Crystal record: HfZr2TiTe8 (P2/m)

HfZr2TiTe8 was derived from Hf3TiTe8 (P2/m; itself made from HfTe2 by substitution) by replacing 66.7% of the Hf by Zr in an ordered pattern.

The geometry is from PBE+D3(BJ) (GPAW, 550 eV cutoff) under symmetry constraints. Single-point runs followed with r2SCAN+rVV10 (VASP).

Computing times, on virtual CPUs of a shared server
Method | k-points | One run
PBE+D3(BJ) (GPAW) | 5×8×2 | 3.3 min on 8 CPUs
r2SCAN+rVV10 (VASP) | 5×8×2 | not given
One run is the wall time to compute the 12-atom cell from scratch, at fixed geometry with those k-points, plus any analysis of its bands, orbitals and charges, which differs between methods.

The density of states is a broadened average over interpolated bands, and can be 20% or more from the value at the Fermi level itself. A review of the runs doubts the density of states, as the average over energy may be far from the value at the Fermi level itself, and can even change the other way.

data_HfZr2TiTe8
_symmetry_space_group_name_H-M 'P2/m'
_symmetry_Int_Tables_number 10
_cell_length_a 6.652
_cell_length_b 3.826
_cell_length_c 12.923
_cell_angle_alpha 90
_cell_angle_beta 90.23
_cell_angle_gamma 90
loop_
_atom_site_label
_atom_site_fract_x
_atom_site_fract_y
_atom_site_fract_z
Ti1 0.5 0.5 0.5
Te1 0.3326 0 0.141
Te2 0.1759 0.5 0.3626
Te3 0.3439 0 0.6334
Te4 0.8352 0.5 0.1411
Hf1 0 0 0
Zr1 0 0 0.5
Zr2 0.5 0.5 0

Method | Formation energy (eV/atom) | Volume per atom (Å³) | Density of states within 0.4 eV of E_F (states/eV per atom)
PBE+D3(BJ) | −0.820 | 27.41 | 0.36
r2SCAN+rVV10 | n/a | n/a | 0.29

It has no band gap in PBE+D3(BJ), and the states at the Fermi level are mainly Te p, Ti d and Zr d. Local-orbital optB88-vdW in the program SIESTA disagrees on the volume per atom, giving 29.97 Å³.